Relaxed structures from a DFT study of interstitial Mo in Si2ON2 (Cmc21)

They can include metastable forms and reference structures, such as a clean host or a free molecule. Learned potentials proposed many of the starting structures, and made any amorphous part.

A periodic cell (MoN32O16Si32, charge +3, atomic moments summing to 2.7 μB), relaxed in r2SCAN:
81
Lattice="8.8846 -5.5009 0 -8.8846 -5.5009 0 0 -5.5009 -9.712" pbc="T T T"
O 0.003 -15.342 -9.659
O -4.418 -12.647 -9.414
O 4.423 -12.646 -9.415
O 0.003 -9.807 -9.449
Mo 0.003 -13.203 -9.004
N -1.795 -11.755 -8.995
N 1.8 -11.755 -8.995
N -6.903 -11.685 -8.958
N 6.909 -11.685 -8.959
N -2.512 -8.959 -8.973
N 2.517 -8.958 -8.972
N -2.214 -14.338 -8.925
N 2.22 -14.337 -8.924
Si -6.083 -9.074 -7.263
Si 6.088 -9.074 -7.263
Si -2.921 -9.047 -7.304
Si 2.926 -9.047 -7.303
Si -1.568 -6.341 -7.279
Si 1.573 -6.341 -7.279
O 0.002 -12.127 -7.19
Si -1.663 -11.764 -7.226
Si 1.668 -11.764 -7.226
O -4.505 -9.404 -7.186
O 4.51 -9.404 -7.186
O 0.002 -6.702 -7.097
N -2.488 -13.055 -6.514
N 2.492 -13.055 -6.514
N -6.996 -10.313 -6.53
N -1.996 -10.282 -6.525
N 2 -10.282 -6.525
N 7 -10.313 -6.53
N -2.539 -7.553 -6.544
N 2.544 -7.553 -6.543
Si -2.876 -7.407 -4.86
Si 2.881 -7.407 -4.86
Si -1.577 -10.149 -4.844
Si 1.582 -10.148 -4.844
Si -6.001 -7.414 -4.828
Si 6.006 -7.414 -4.828
Si -1.551 -4.666 -4.843
Si 1.556 -4.665 -4.843
O 0.003 -9.821 -4.671
O -4.439 -7.061 -4.594
O 4.445 -7.061 -4.594
O 0.003 -4.303 -4.561
N -1.913 -11.682 -4.12
N 1.918 -11.682 -4.119
N -6.365 -8.939 -4.112
N -2.522 -8.926 -4.113
N 2.527 -8.926 -4.112
N 6.37 -8.94 -4.113
N -1.904 -6.193 -4.114
N 1.909 -6.193 -4.113
Si -2.905 -9.089 -2.457
Si 2.91 -9.089 -2.457
Si -7.311 -6.342 -2.447
Si -1.562 -6.341 -2.447
Si 1.566 -6.34 -2.447
Si 7.316 -6.343 -2.447
Si -2.862 -3.587 -2.44
Si 2.867 -3.587 -2.44
O 0.002 -12.116 -2.147
O -4.458 -9.409 -2.147
O 4.463 -9.409 -2.147
O 0.002 -6.707 -2.081
N -2.004 -10.34 -1.699
N 2.008 -10.34 -1.699
N -6.384 -7.578 -1.681
N -2.498 -7.582 -1.689
N 2.503 -7.582 -1.688
N 6.389 -7.578 -1.681
N -1.926 -4.832 -1.686
N 1.931 -4.832 -1.686
Si -7.274 -4.748 -0.065
Si 7.279 -4.749 -0.065
Si -2.881 -7.425 -0.045
Si 2.887 -7.425 -0.045
Si -1.547 -4.628 -0.039
Si 1.552 -4.628 -0.038
Si -2.877 -1.945 -0.019
Si 2.882 -1.945 -0.019

A periodic cell (MoN32O16Si32, charge +3, atomic moments summing to 2.7 μB), relaxed in r2SCAN:
81
Lattice="8.8846 -5.5009 0 -8.8846 -5.5009 0 0 -5.5009 -9.712" pbc="T T T"
Si 2.937 -12.857 -9.689
Si -7.324 -10.098 -9.705
Si 1.57 -10.109 -9.698
O -0.006 -15.279 -9.451
O -4.426 -12.557 -9.463
O -0.011 -9.832 -9.488
O 4.508 -12.545 -9.444
N -2.536 -14.485 -8.984
N 2.522 -14.372 -8.972
N -1.896 -11.734 -8.988
N -6.966 -11.631 -8.959
N 1.977 -11.622 -8.971
N -2.527 -8.985 -8.99
N 2.5 -8.87 -8.964
N -1.82 -6.248 -8.97
Si -1.548 -11.875 -7.312
Si 1.586 -11.791 -7.305
Si -2.884 -9.132 -7.324
Si 2.907 -9.05 -7.312
Si 6.024 -9.122 -7.308
Si -5.997 -9.017 -7.302
Si -1.54 -6.381 -7.291
Si 1.615 -6.274 -7.29
O 0.029 -12.137 -7.031
O -4.451 -9.395 -7.013
O 4.452 -9.422 -7.009
O 0.058 -6.747 -6.795
N -1.982 -10.378 -6.555
N 6.975 -10.367 -6.56
N -6.956 -10.252 -6.552
N 1.934 -10.257 -6.55
N -2.46 -13.123 -6.548
N 2.537 -13.005 -6.537
N -2.458 -7.632 -6.547
N 2.575 -7.507 -6.548
Si -1.654 -10.237 -4.894
Si 1.548 -10.159 -4.904
Si -2.904 -7.477 -4.905
Si 6.086 -7.479 -4.879
Si 2.991 -7.35 -4.91
Si -5.984 -7.338 -4.871
Si -1.532 -4.674 -4.906
Si 1.594 -4.533 -4.895
O -0.063 -9.723 -4.679
O -4.406 -6.99 -4.598
O 0.02 -4.327 -4.598
Mo 0.215 -7.485 -4.475
O 4.517 -7.118 -4.549
N -1.749 -6.314 -4.189
N 1.921 -6.134 -4.152
N -1.886 -11.735 -4.118
N 1.957 -11.599 -4.102
N -2.525 -8.966 -4.113
N 6.395 -9.005 -4.131
N -6.351 -8.854 -4.108
N 2.243 -8.737 -4.106
Si -2.88 -3.605 -2.461
O 4.401 -9.405 -2.358
Si -2.881 -9.13 -2.42
Si 2.833 -9.016 -2.421
O 0.072 -6.791 -2.437
Si -1.597 -6.366 -2.419
Si 7.333 -6.368 -2.428
Si -7.31 -6.269 -2.417
Si 1.688 -6.239 -2.383
Si 2.88 -3.491 -2.424
O 0.023 -12.16 -2.189
O -4.458 -9.405 -2.172
N -1.943 -10.361 -1.68
N 1.901 -10.238 -1.679
N -2.472 -7.612 -1.686
N 6.4 -7.616 -1.692
N -6.349 -7.486 -1.68
N 2.576 -7.486 -1.669
N -1.941 -4.864 -1.708
N 1.907 -4.729 -1.686
Si -2.872 -7.452 0.001
Si -1.572 -4.706 -0.01
Si 7.333 -4.694 -0.005
Si -2.827 -1.949 -0.01
Si 2.883 -1.857 -0.001

A periodic cell (MoN32O16Si32, charge +3, atomic moments summing to 2.7 μB), relaxed in r2SCAN:
81
Lattice="8.8846 -5.5009 0 -8.8846 -5.5009 0 0 -5.5009 -9.712" pbc="T T T"
Si 2.905 -12.979 -9.704
Si -2.762 -12.928 -9.689
Si 1.644 -10.223 -9.711
Si -2.882 -7.475 -9.703
Si 2.786 -7.43 -9.689
O -0.05 -15.356 -9.525
O 0.078 -9.853 -9.53
O 4.453 -12.66 -9.38
N 2.483 -14.475 -8.964
N -2.545 -14.449 -8.98
N -6.968 -11.693 -8.954
N -1.893 -11.689 -8.956
N 1.97 -11.73 -8.976
N 6.935 -11.724 -8.977
N -2.456 -8.969 -8.964
N 2.571 -8.952 -8.978
Si -1.525 -11.858 -7.271
Si 1.6 -11.867 -7.301
Si -5.994 -9.132 -7.297
Si -2.863 -9.127 -7.297
Si 2.891 -9.107 -7.279
Si 6.018 -9.103 -7.28
Si -1.577 -6.362 -7.303
Si 1.549 -6.361 -7.27
O -4.428 -9.491 -7.069
O 0.038 -12.218 -7.033
O 4.456 -9.437 -7.022
O -0.015 -6.714 -7.034
N -2.489 -13.089 -6.552
N 1.943 -10.346 -6.557
N 6.969 -10.339 -6.558
N 2.509 -7.594 -6.551
N 2.573 -13.09 -6.547
N -6.956 -10.344 -6.542
N -1.9 -10.339 -6.543
N -2.549 -7.584 -6.547
Si -1.548 -10.215 -4.878
Si 1.572 -10.181 -4.892
Si 2.892 -7.455 -4.883
Si 6.01 -7.451 -4.884
Si -6.037 -7.441 -4.882
Si -2.815 -7.436 -4.881
Si -1.541 -4.673 -4.893
Si 1.575 -4.713 -4.877
O 0.01 -9.881 -4.577
O 4.451 -7.128 -4.615
O 0.019 -4.359 -4.583
O -4.426 -7.054 -4.429
N -1.969 -11.705 -4.119
N 1.925 -11.707 -4.108
N -6.369 -8.958 -4.129
N -2.479 -8.953 -4.128
N 2.523 -8.971 -4.123
N 6.385 -8.968 -4.124
N -1.888 -6.201 -4.113
N 1.982 -6.21 -4.119
Si 2.882 -9.155 -2.461
Si -2.77 -9.078 -2.471
Si -7.474 -6.299 -2.471
Si -1.384 -6.291 -2.471
Si -2.86 -3.65 -2.461
Si 2.8 -3.583 -2.47
Si 1.711 -6.386 -2.446
Si 7.197 -6.385 -2.448
O -4.43 -4.293 -2.255
O -4.428 -8.857 -2.212
Mo -4.43 -6.694 -2.234
O 8.773 -6.688 -2.161
O 0.135 -6.682 -2.145
N -2.069 -10.371 -1.668
N 1.897 -10.343 -1.69
N 2.648 -7.629 -1.698
N 6.258 -7.624 -1.698
N -6.454 -7.521 -1.713
N -2.408 -7.511 -1.716
N 2.099 -4.875 -1.665
N -1.874 -4.837 -1.69
O -4.431 -7.009 -0.122
Si -7.358 -4.675 -0.003
Si -1.5 -4.67 -0.004
Si 7.267 -4.718 0

A periodic cell (MoN32O16Si32, charge +2, atomic moments summing to 1.8 μB), relaxed in r2SCAN:
81
Lattice="8.8846 -5.5009 0 -8.8846 -5.5009 0 0 -5.5009 -9.712" pbc="T T T"
O -4.436 -12.623 -9.633
O 4.451 -12.539 -9.464
O 0.042 -15.401 -9.432
O -0.032 -9.904 -9.427
N -2.447 -14.438 -8.96
N 1.933 -11.701 -8.971
N 6.968 -11.706 -8.973
N -6.259 -8.971 -8.987
N -2.614 -8.977 -8.988
N 2.454 -8.931 -8.959
N -6.69 -11.602 -8.923
N -2.176 -11.611 -8.924
Mo -4.446 -10.466 -8.935
Si -1.634 -11.823 -7.269
Si 1.526 -11.807 -7.302
Si 2.872 -9.09 -7.285
Si 6.023 -9.094 -7.286
Si -1.514 -6.31 -7.302
Si 1.647 -6.317 -7.268
O -0.056 -12.152 -7.164
Si -6.075 -9.028 -7.239
Si -2.799 -9.033 -7.24
O 0.069 -6.65 -7.165
O 4.447 -9.446 -7.113
O -4.437 -9.293 -7.091
N -2.54 -13.071 -6.53
N 2.432 -13.043 -6.523
N -6.929 -10.303 -6.512
N -1.947 -10.309 -6.513
N 1.912 -10.307 -6.543
N 6.982 -10.312 -6.542
N 2.554 -7.564 -6.531
N -2.418 -7.548 -6.523
Si 1.57 -10.159 -4.861
Si -6.017 -7.403 -4.856
Si -2.854 -7.407 -4.857
Si -1.56 -4.663 -4.86
Si -1.56 -10.166 -4.836
Si 2.891 -7.416 -4.848
Si 6.006 -7.419 -4.848
Si 1.571 -4.661 -4.835
O -4.435 -7.077 -4.681
O 0.005 -9.821 -4.594
O 4.449 -7.066 -4.568
O 0.005 -4.322 -4.592
N -1.925 -11.689 -4.112
N 1.935 -11.674 -4.112
N -6.361 -8.927 -4.113
N -2.515 -8.933 -4.113
N 2.529 -8.937 -4.116
N 6.366 -8.942 -4.117
N -1.92 -6.179 -4.111
N 1.941 -6.183 -4.111
Si -7.339 -6.329 -2.456
Si -1.533 -6.335 -2.455
Si -2.864 -9.09 -2.442
Si 2.883 -9.087 -2.449
Si 1.586 -6.334 -2.44
Si 7.311 -6.337 -2.44
Si -2.871 -3.59 -2.449
Si 2.872 -3.584 -2.442
O -0.01 -12.161 -2.162
O -4.439 -9.365 -2.151
O 0.024 -6.664 -2.164
O 4.448 -9.448 -2.131
N -1.937 -10.327 -1.68
N 1.937 -10.32 -1.698
N -6.437 -7.58 -1.696
N -2.435 -7.587 -1.696
N 2.523 -7.575 -1.688
N 6.378 -7.581 -1.688
N -1.925 -4.824 -1.698
N 1.944 -4.822 -1.68
Si -2.827 -7.489 -0.056
Si 2.839 -1.985 -0.056
Si 2.898 -7.38 -0.033
Si -7.289 -4.67 -0.039
Si -1.584 -4.678 -0.038
Si 1.553 -4.691 -0.016
Si 7.343 -4.696 -0.017
Si -2.881 -1.886 -0.033

A periodic cell (MoN32O16Si32, charge +2, atomic moments summing to 1.8 μB), relaxed in r2SCAN:
81
Lattice="8.8846 -5.5009 0 -8.8846 -5.5009 0 0 -5.5009 -9.712" pbc="T T T"
Si -1.648 -10.242 -9.66
Si 1.629 -10.195 -9.675
Si 7.316 -10.193 -9.703
Si -2.807 -7.459 -9.692
Si 2.841 -7.41 -9.705
O 4.505 -12.599 -9.602
O -0.002 -15.321 -9.512
O -4.466 -12.604 -9.52
O -0.015 -9.912 -9.532
N -2.529 -14.479 -8.961
N 2.525 -14.424 -8.97
N -6.964 -11.67 -8.963
N 2.007 -11.684 -8.956
N 6.996 -11.722 -8.956
N 2.487 -8.922 -8.951
N -1.974 -11.74 -8.946
N -2.521 -8.979 -8.937
Si -1.57 -11.872 -7.273
Si 1.587 -11.827 -7.283
Si -6.019 -9.076 -7.288
Si -2.893 -9.117 -7.256
Si 2.878 -9.07 -7.272
Si 6.01 -9.118 -7.282
Si -1.553 -6.367 -7.272
Si 1.563 -6.324 -7.283
O 0.013 -12.174 -7.085
O -4.461 -9.445 -7.012
O 4.439 -9.436 -7.026
O 0.01 -6.706 -7.007
N -2.498 -13.108 -6.531
N 2.529 -13.054 -6.544
N -1.94 -10.353 -6.533
N -6.996 -10.292 -6.547
N 1.917 -10.299 -6.546
N 6.964 -10.347 -6.537
N -2.506 -7.599 -6.534
N 2.529 -7.544 -6.543
Si -1.574 -10.187 -4.865
Si 1.57 -10.149 -4.872
Si -5.987 -7.404 -4.881
Si -2.869 -7.445 -4.864
Si 2.872 -7.399 -4.869
Si 5.992 -7.441 -4.877
Si -1.573 -4.695 -4.869
Si 1.56 -4.649 -4.872
O -0.006 -9.875 -4.584
O -4.425 -7.095 -4.587
O 4.44 -7.088 -4.586
O -0.014 -4.31 -4.521
N -1.964 -11.705 -4.115
N 1.993 -11.652 -4.124
N -2.515 -8.96 -4.103
N 6.354 -8.964 -4.125
N -6.386 -8.911 -4.126
N 2.493 -8.907 -4.112
N -1.926 -6.21 -4.114
N 1.938 -6.157 -4.115
Si -1.562 -6.41 -2.457
Si -7.246 -6.265 -2.472
Si 1.552 -6.342 -2.461
Si 7.304 -6.292 -2.471
Si -2.882 -3.614 -2.47
Si 2.862 -3.56 -2.466
Si -2.902 -9.101 -2.438
Si 2.872 -9.039 -2.446
O 0.03 -12.166 -2.289
O -4.479 -9.423 -2.157
O 0 -6.708 -2.184
O 4.451 -9.356 -2.142
N -1.981 -10.352 -1.667
N 1.961 -10.291 -1.681
N -6.483 -7.588 -1.665
N -2.517 -7.593 -1.677
N 2.516 -7.525 -1.69
N -1.865 -4.83 -1.694
N 1.801 -4.744 -1.709
Mo -0.138 -3.338 -1.71
N 6.637 -7.691 -1.643
Si -2.899 -7.474 0
Si 2.916 -7.426 -0.02
Si -7.31 -4.649 -0.002

A periodic cell (MoN32O16Si32, charge +2, atomic moments summing to 3.6 μB), relaxed in r2SCAN:
81
Lattice="8.8846 -5.5009 0 -8.8846 -5.5009 0 0 -5.5009 -9.712" pbc="T T T"
O -4.377 -12.631 -9.501
O 4.443 -12.55 -9.471
O -0.038 -9.788 -9.452
O -0.019 -15.403 -9.414
Mo -4.665 -10.474 -9.257
N -2.492 -14.509 -8.962
N 2.574 -14.414 -8.965
N 6.966 -11.769 -8.976
N -1.936 -11.728 -8.968
N -6.679 -11.553 -8.967
N 1.911 -11.648 -8.962
N -2.682 -9.06 -8.998
N 2.47 -8.901 -8.953
Si -1.58 -11.868 -7.278
Si 1.545 -11.765 -7.279
Si 2.881 -9.054 -7.275
Si 6.021 -9.131 -7.282
Si -1.507 -6.355 -7.308
Si 1.66 -6.276 -7.279
Si -2.849 -9.083 -7.237
Si -6.046 -8.981 -7.208
O 0.093 -6.646 -7.206
O 4.441 -9.445 -7.07
O -0.007 -12.155 -7.043
O -4.455 -9.294 -6.964
N -2.507 -13.11 -6.542
N 2.483 -12.983 -6.518
N -1.966 -10.359 -6.534
N 6.972 -10.361 -6.545
N -6.946 -10.259 -6.526
N 1.906 -10.256 -6.536
N -2.393 -7.601 -6.53
N 2.578 -7.513 -6.542
Si -1.568 -10.205 -4.854
Si 1.564 -10.125 -4.857
Si 6.021 -7.451 -4.862
Si -2.839 -7.444 -4.864
Si 2.9 -7.374 -4.853
Si -1.564 -4.698 -4.866
Si -5.992 -7.363 -4.847
Si 1.566 -4.625 -4.843
O -4.408 -7.075 -4.657
O -0.01 -9.832 -4.604
O 4.468 -7.072 -4.58
O -0.006 -4.322 -4.6
N -1.904 -11.731 -4.117
N 1.97 -11.626 -4.097
N -2.521 -8.973 -4.121
N 6.353 -8.98 -4.122
N -6.381 -8.883 -4.112
N 2.5 -8.884 -4.114
N -1.902 -6.216 -4.115
N 1.959 -6.138 -4.109
Si 2.859 -9.032 -2.452
Si -2.875 -3.615 -2.453
Si -2.87 -9.126 -2.449
Si -1.55 -6.368 -2.45
Si 7.326 -6.374 -2.443
Si -7.317 -6.3 -2.446
Si 1.575 -6.292 -2.442
Si 2.875 -3.562 -2.448
O 0.017 -12.167 -2.159
O -4.448 -9.399 -2.165
O 0.019 -6.648 -2.165
O 4.423 -9.42 -2.135
N -1.952 -10.371 -1.685
N 1.909 -10.267 -1.69
N -2.446 -7.628 -1.692
N 6.399 -7.621 -1.683
N -6.367 -7.534 -1.694
N 2.511 -7.529 -1.679
N -1.977 -4.871 -1.681
N 1.921 -4.777 -1.68
Si -2.766 -7.522 -0.028
Si 2.873 -7.332 -0.021
Si 7.293 -4.751 -0.017
Si -1.568 -4.719 -0.026
Si -7.363 -4.611 -0.04
Si 1.535 -4.637 -0.013
Si 2.889 -1.974 -0.049
Si -2.893 -1.944 -0.029

A periodic cell (MoN32O16Si32, charge -1, atomic moments summing to 0.9 μB), relaxed in r2SCAN:
81
Lattice="8.8846 -5.5009 0 -8.8846 -5.5009 0 0 -5.5009 -9.712" pbc="T T T"
O -0.021 -15.336 -9.508
O -4.444 -12.592 -9.492
O 4.444 -12.607 -9.498
O -0.012 -9.879 -9.496
N -2.529 -14.454 -9.015
N 2.48 -14.401 -9.019
N -6.949 -11.661 -9.014
N -1.954 -11.712 -8.967
N 1.979 -11.654 -8.979
N 6.946 -11.716 -9.017
N -2.512 -8.955 -8.969
N 2.477 -8.898 -8.979
Si -1.572 -11.829 -7.312
Si 1.627 -11.78 -7.319
Si -6.053 -9.09 -7.337
Si -2.904 -9.093 -7.302
Si 6.02 -9.145 -7.336
Si 2.865 -9.019 -7.311
Si -1.573 -6.371 -7.333
Si 1.537 -6.306 -7.333
O -0.01 -6.773 -7.151
O 0.033 -12.111 -7.091
O -4.482 -9.423 -7.079
O 4.44 -9.34 -7.067
N 6.956 -10.367 -6.62
N -7.065 -10.27 -6.63
N 1.968 -10.282 -6.555
N -2.519 -7.588 -6.565
N 2.499 -7.512 -6.573
Mo -0.119 -14.59 -6.495
N -2.305 -13.188 -6.521
N 2.447 -13.082 -6.548
N -1.986 -10.351 -6.546
Si -1.59 -10.183 -4.873
Si 1.584 -10.139 -4.881
Si 6.043 -7.493 -4.856
Si -6.022 -7.442 -4.862
Si -2.844 -7.38 -4.88
Si 2.848 -7.329 -4.893
O -0.007 -9.859 -4.676
O -4.44 -7.095 -4.667
O 4.465 -7.092 -4.739
Si -1.238 -4.56 -4.692
Si 1.191 -4.506 -4.738
N 1.882 -6.121 -4.165
N -1.944 -11.704 -4.129
N 1.959 -11.653 -4.137
N 6.352 -8.979 -4.085
N -6.408 -8.923 -4.11
N -2.501 -8.928 -4.138
N 2.487 -8.875 -4.147
N -1.875 -6.178 -4.145
O -0.006 -4.507 -3.484
Si -2.867 -9.074 -2.466
Si 2.841 -9.029 -2.47
Si 7.308 -6.358 -2.456
Si -7.311 -6.316 -2.467
Si -1.53 -6.32 -2.468
Si 1.515 -6.267 -2.49
Si 2.87 -3.57 -2.462
Si -2.904 -3.613 -2.437
O 0.003 -12.15 -2.216
O -4.437 -9.387 -2.208
O 4.397 -9.385 -2.177
O 0.001 -6.741 -2.072
N -1.956 -10.339 -1.719
N 1.911 -10.286 -1.729
N -2.493 -7.571 -1.717
N 6.389 -7.599 -1.694
N -6.377 -7.546 -1.705
N 2.496 -7.514 -1.733
N -2.035 -4.87 -1.651
N 1.998 -4.816 -1.665
Si -2.877 -7.435 -0.055
Si 2.868 -7.397 -0.067
Si -7.323 -4.653 -0.053
Si -1.593 -4.696 -0.021
Si 1.576 -4.654 -0.032
Si 7.291 -4.697 -0.047
Si -2.872 -1.947 -0.034
Si 2.863 -1.897 -0.039

A periodic cell (MoN32O16Si32, charge +4, atomic moments summing to 1.9 μB), relaxed in r2SCAN:
81
Lattice="8.8846 -5.5009 0 -8.8846 -5.5009 0 0 -5.5009 -9.712" pbc="T T T"
O -4.436 -12.42 -9.65
O 0.006 -15.361 -9.403
O 4.448 -12.568 -9.433
O 0.006 -9.855 -9.407
Mo -4.433 -10.399 -9.192
N -2.493 -14.414 -8.958
N 1.941 -11.695 -8.974
N 6.953 -11.695 -8.972
N -6.219 -9.006 -9.025
N -2.653 -9.006 -9.024
N 2.506 -8.912 -8.959
N -6.664 -11.557 -8.923
N -2.207 -11.557 -8.921
Si 1.548 -11.805 -7.303
O -4.437 -9.567 -7.307
Si 2.883 -9.086 -7.267
Si 6.014 -9.087 -7.266
Si -1.535 -6.305 -7.301
O -0.039 -12.173 -7.194
Si -1.616 -11.832 -7.246
Si -6.107 -9.054 -7.241
Si -2.765 -9.054 -7.24
O 0.051 -6.672 -7.196
Si 1.628 -6.33 -7.248
O 4.448 -9.446 -7.077
N -2.54 -13.065 -6.518
N 2.502 -13.053 -6.549
N -6.96 -10.306 -6.511
N -1.915 -10.307 -6.509
N 1.917 -10.309 -6.541
N 6.979 -10.31 -6.54
N -2.488 -7.554 -6.546
N 2.552 -7.562 -6.52
Si 1.589 -10.161 -4.854
Si -1.578 -4.66 -4.853
Si -1.53 -10.163 -4.818
Si -6.009 -7.412 -4.848
Si -2.862 -7.412 -4.846
Si 2.899 -7.41 -4.832
Si 5.996 -7.411 -4.831
Si 1.542 -4.66 -4.82
O 0.03 -9.798 -4.578
O -4.435 -7.078 -4.649
O 4.448 -7.021 -4.561
O -0.018 -4.295 -4.578
N -1.901 -11.695 -4.112
N 1.92 -11.691 -4.122
N 2.592 -8.959 -4.099
N 6.303 -8.96 -4.098
N -6.358 -8.938 -4.12
N -2.514 -8.939 -4.119
N -1.906 -6.191 -4.119
N 1.912 -6.193 -4.114
Si -7.353 -6.35 -2.467
Si -1.52 -6.352 -2.465
Si -2.867 -9.096 -2.448
Si 2.883 -9.099 -2.424
Si 1.582 -6.335 -2.441
Si 7.315 -6.337 -2.439
Si -2.875 -3.599 -2.423
Si 2.88 -3.593 -2.449
O -0.014 -12.17 -2.13
O -4.436 -9.355 -2.138
O 0.026 -6.665 -2.126
O -4.438 -4.026 -1.899
N -1.942 -10.328 -1.678
N 1.932 -10.339 -1.688
N -6.431 -7.582 -1.697
N -2.44 -7.586 -1.695
N 2.536 -7.577 -1.693
N 6.36 -7.579 -1.692
N -1.927 -4.84 -1.686
N 1.955 -4.826 -1.68
Si -2.812 -7.468 -0.063
Si -7.358 -4.663 -0.055
Si -1.515 -4.663 -0.054
Si 2.825 -1.966 -0.064
Si 2.9 -7.356 -0.047
Si 1.589 -4.678 -0.019
Si 7.307 -4.679 -0.017
Si -2.89 -1.854 -0.046

A periodic cell (MoN32O16Si32, charge +3, atomic moments summing to 2.7 μB), relaxed in r2SCAN:
81
Lattice="8.8846 -5.5009 0 -8.8846 -5.5009 0 0 -5.5009 -9.712" pbc="T T T"
O -4.359 -12.486 -9.532
O -0.051 -15.386 -9.402
O 4.446 -12.593 -9.448
O -0.014 -9.757 -9.443
Mo -4.636 -10.25 -9.316
N -2.532 -14.497 -8.966
N 2.542 -14.396 -8.997
N 6.952 -11.765 -8.979
N -1.902 -11.727 -8.962
N 1.935 -11.616 -8.956
N -6.658 -11.497 -8.952
N -2.669 -9.077 -9.037
N 2.504 -8.859 -8.95
Si -1.543 -11.893 -7.269
Si 1.582 -11.753 -7.273
O -4.492 -9.552 -7.285
Si -2.819 -9.128 -7.269
Si 6.017 -9.131 -7.277
Si 2.889 -9.033 -7.265
Si -1.538 -6.367 -7.311
Si 1.634 -6.277 -7.269
Si -6.11 -9 -7.23
O 0.067 -6.668 -7.212
O 0.035 -12.169 -7.03
O 4.441 -9.426 -7.043
N -2.474 -7.628 -6.555
N -2.481 -13.124 -6.529
N 2.553 -12.991 -6.533
N -1.948 -10.375 -6.533
N 6.951 -10.379 -6.541
N -6.996 -10.248 -6.517
N 1.926 -10.248 -6.528
N 2.567 -7.5 -6.527
Si -2.847 -7.468 -4.859
Si 6.018 -7.458 -4.853
Si -1.591 -4.712 -4.859
Si -1.549 -10.215 -4.847
Si 1.581 -10.12 -4.848
Si -5.99 -7.369 -4.835
Si 2.905 -7.36 -4.84
Si 1.531 -4.617 -4.824
O 0.006 -9.819 -4.598
O -4.408 -7.092 -4.631
O 4.472 -7.042 -4.582
O -0.04 -4.308 -4.579
N -1.883 -11.748 -4.121
N 1.967 -11.631 -4.099
N -2.526 -8.996 -4.125
N 6.287 -9.012 -4.107
N -6.395 -8.882 -4.107
N 2.546 -8.892 -4.096
N -1.892 -6.246 -4.126
N 1.945 -6.132 -4.107
Si -1.534 -6.394 -2.46
Si -2.874 -9.135 -2.449
Si 2.853 -9.035 -2.427
Si 7.326 -6.381 -2.445
Si -7.326 -6.31 -2.448
Si 1.579 -6.279 -2.438
Si -2.878 -3.642 -2.428
Si 2.876 -3.551 -2.44
O -4.451 -9.393 -2.164
O 0.032 -6.661 -2.152
O 0.013 -12.175 -2.143
O -4.475 -4.006 -1.936
N -1.964 -10.384 -1.684
N 1.896 -10.27 -1.683
N -2.438 -7.639 -1.693
N 6.379 -7.629 -1.696
N -6.358 -7.518 -1.685
N 2.537 -7.513 -1.687
N -1.959 -4.893 -1.684
N 1.926 -4.766 -1.673
Si 1.476 -10.112 -0.046
Si -2.766 -7.498 -0.032
Si 2.872 -7.296 -0.031
Si -1.517 -4.738 -0.041
Si 7.262 -4.741 -0.017
Si 1.563 -4.6 -0.006
Si -2.886 -1.935 -0.044
Si 2.915 -1.921 -0.041
